Crystal record: Cs6RbKAg4P4 (Cm)

Cs6RbKAg4P4 was built from Cs3KAu2P2 (Pm) by replacing 50% of the K by Rb in an ordered pattern, then replacing Au by Ag.

PBEsol: plane-wave DFT (our DFT code), gave the structure
HSE06: hybrid DFT (our DFT code), at the PBEsol geometry
PET-OMAD-S: machine-learned potential, relaxed for itself

Computing times, on virtual CPUs of a shared AMD EPYC server
Method | k-points | One run
PBEsol (our DFT code) | 5×4×4 | 3.1 min on 1 CPU
r2SCAN (VASP) | 5×4×4 | not given
HSE06 (our DFT code) | 5×4×4 | 2.3 min on 8 CPUs
PET-OMAD-S | n/a | under 1 s on 1 CPU
One run is the wall time to compute the 16-atom cell from scratch, at fixed geometry with those k-points, plus any analysis of its bands, orbitals and charges, which differs between methods.

The formation energy's elemental references include orthorhombic P.

{"space_group": "Cm (No. 8)", "abc_angstrom": [13.061, 12.283, 7.879], "angles": [90, 125.35, 90], "sites": [["P", "4b", 0.4179, 0.2527, 0.5701], ["P", "2a", 0.9326, 0, 0.0633], ["P", "2a", 0.4419, 0, 0.064], ["Rb", "2a", 0.2599, 0, 0.3011], ["K", "2a", 0.765, 0, 0.3131], ["Cs", "4b", 0.247, 0.2521, 0.0027], ["Cs", "4b", 0.0893, 0.2503, 0.3383], ["Cs", "2a", 0.1013, 0, 0.635], ["Cs", "2a", 0.5994, 0, 0.6343], ["Ag", "4b", 0.4235, 0.1272, 0.8135], ["Ag", "4b", 0.4214, 0.3758, 0.8137]]}

At 0 K, PET-OMAD-S finds no imaginary vibration at the zone centre.

Property | PBEsol | HSE06 | PET-OMAD-S
Band gap (eV) | 0.92 | 1.60 | n/a
Formation energy (eV/atom) | −0.323 | n/a | −0.317
Volume per atom (Å³) | 32.22 | n/a | 32.09
Bulk modulus (GPa) | n/a | n/a | 18

In PBEsol the gap is direct; the valence edge is mainly P p.